Relaxed structures: RhPtO4

Biaxial strain was applied to RhPtO4 in the (001) plane. Positive strain is tensile. Indices refer to the conventional cell of the ordered crystal (Pmmm). On the tetragonal axes of the simpler crystal in which Rh and Pt aren't told apart, (001) is of the type {110}. The atoms and the rest of the lattice relaxed, so that the only stress is the imposed one.

RhPtO4 (Pmmm), -2.4% biaxial strain in the (001) plane, relaxed in PBE (Quantum ESPRESSO):
{"group": "Pmmm", "cell": {"a": 3.091, "b": 6.29, "c": 6.549}, "sites": [["O", "2o", 0.5, 0.1918, 0], ["O", "2p", 0.5, 0.3065, 0.5], ["O", "2q", 0, 0, 0.3059], ["O", "2r", 0, 0.5, 0.1944], ["Pt", "1f", 0.5, 0.5, 0], ["Pt", "1g", 0, 0.5, 0.5], ["Rh", "1a", 0, 0, 0], ["Rh", "1d", 0.5, 0, 0.5]]}

RhPtO4 (Pmmm), -1.2% biaxial strain in the (001) plane, relaxed in PBE (Quantum ESPRESSO):
{"group": "Pmmm", "cell": {"a": 3.129, "b": 6.367, "c": 6.502}, "sites": [["O", "2o", 0.5, 0.1916, 0], ["O", "2p", 0.5, 0.3073, 0.5], ["O", "2q", 0, 0, 0.3068], ["O", "2r", 0, 0.5, 0.193], ["Pt", "1f", 0.5, 0.5, 0], ["Pt", "1g", 0, 0.5, 0.5], ["Rh", "1a", 0, 0, 0], ["Rh", "1d", 0.5, 0, 0.5]]}

RhPtO4 (Pmmm), +1.2% biaxial strain in the (001) plane, relaxed in PBE (Quantum ESPRESSO):
{"group": "Pmmm", "cell": {"a": 3.205, "b": 6.413, "c": 6.522}, "sites": [["O", "2m", 0, 0.3083, 0], ["O", "2n", 0, 0.1906, 0.5], ["O", "2s", 0.5, 0, 0.191], ["O", "2t", 0.5, 0.5, 0.3087], ["Pt", "1d", 0.5, 0, 0.5], ["Pt", "1g", 0, 0.5, 0.5], ["Rh", "1a", 0, 0, 0], ["Rh", "1f", 0.5, 0.5, 0]]}

RhPtO4 (Pmmm), +2.4% biaxial strain in the (001) plane, relaxed in PBE (Quantum ESPRESSO):
{"group": "Pmmm", "cell": {"a": 3.243, "b": 6.373, "c": 6.599}, "sites": [["O", "2m", 0, 0.3089, 0], ["O", "2n", 0, 0.1895, 0.5], ["O", "2s", 0.5, 0, 0.1906], ["O", "2t", 0.5, 0.5, 0.3095], ["Pt", "1d", 0.5, 0, 0.5], ["Pt", "1g", 0, 0.5, 0.5], ["Rh", "1a", 0, 0, 0], ["Rh", "1f", 0.5, 0.5, 0]]}

RhPtO4 (Pmmm), +2.4% biaxial strain in the (001) plane, other dimensions held, relaxed in PBE (Quantum ESPRESSO):
{"group": "Pmmm", "cell": {"a": 3.243, "b": 6.456, "c": 6.599}, "sites": [["O", "2m", 0, 0.3087, 0], ["O", "2n", 0, 0.1902, 0.5], ["O", "2s", 0.5, 0, 0.1906], ["O", "2t", 0.5, 0.5, 0.3094], ["Pt", "1d", 0.5, 0, 0.5], ["Pt", "1g", 0, 0.5, 0.5], ["Rh", "1a", 0, 0, 0], ["Rh", "1f", 0.5, 0.5, 0]]}
